Computed properties of VCrS4 (I-4)

This crystal was built from CrS2 (R-3m) by relaxing it anew from a structure of space group I-42d, then making a 1 + 1 superlattice of Cr and V (001) planes.

Structure relaxed by PBE in the program VASP. Also run on that structure: LDA (Quantum ESPRESSO). Relaxed separately: the machine-learned potential MACE-MPA-0.

Computing times, on virtual CPUs of a shared server
Method | k-points | One run
PBE (VASP) | 8×8×8 | not given
LDA (Quantum ESPRESSO) | 8×8×8 | 3.1 min on 6 CPUs
TPSS (VASP) | 8×8×8 | not given
MACE-MPA-0 | n/a | under 1 s on 1 CPU
One run is the wall time to compute the 6-atom cell from scratch, at fixed geometry with those k-points, plus any analysis of its bands, orbitals and charges, which differs between methods.

The density of states is a broadened average over interpolated bands, and can be 20% or more from the value at the Fermi level itself. The formation energy's elemental references include the S8 molecule. The spins were started parallel, and another order may lie lower. A review of the runs doubts the density of states, as the average over energy may be far from the value at the Fermi level itself, and can even change the other way.

Property | PBE | MACE-MPA-0 | LDA
Formation energy (eV/atom) | −0.498 | −0.487 | n/a
Spin moment per atom (μB) | 0.50 | n/a | 0.50
Volume per atom (Å³) | 25.34 | 24.00 | n/a
Bulk modulus (GPa) | n/a | 17 | n/a
Density of states within 0.4 eV of E_F (states/eV per atom) | 0.40 | n/a | 0.47

It has no band gap in PBE, and the states at the Fermi level are mainly Cr d, V d and S p.

At 0 K, MACE-MPA-0 finds no imaginary vibration in a supercell of 48 atoms.

The crystal is tetragonal (I-4). Its primitive cell in POSCAR format:
VCrS4
1.0
5.5706 0 0
0 5.5706 0
2.7853 2.7853 4.8999
S V Cr
4 1 1
Direct
0.086 0.1239 0.2506
0.3744 0.914 0.7494
0.6634 0.6256 0.2506
0.8761 0.3366 0.7494
0.75 0.25 0.5
0 0 0